Relaxed structures: BiFeO3

In BiFeO3, every Fe atom was replaced by Sc or Ru. Each began in the structure of BiFeO3, and the atoms and the lattice relaxed within its symmetry.

BiScO3 (R3m), unstable to distortion according to a learned potential, relaxed in PBEsol (VASP):
{"group": "R3m", "cell": {"a": 5.815, "c": 7.405}, "sites": [["Bi", "3a", 0, 0, 0.5413], ["O", "9b", 0.0238, 0.5119, 0.4108], ["Sc", "3a", 0, 0, 0.9535]]}

BiScO3 (R3m), held on the lattice of BiFeO3, relaxed in PBEsol (VASP):
{"group": "R3m", "cell": {"a": 5.426, "c": 6.874}, "sites": [["Bi", "3a", 0, 0, 0.5105], ["O", "9b", 0.0271, 0.5136, 0.4191], ["Sc", "3a", 0, 0, 0.9594]]}
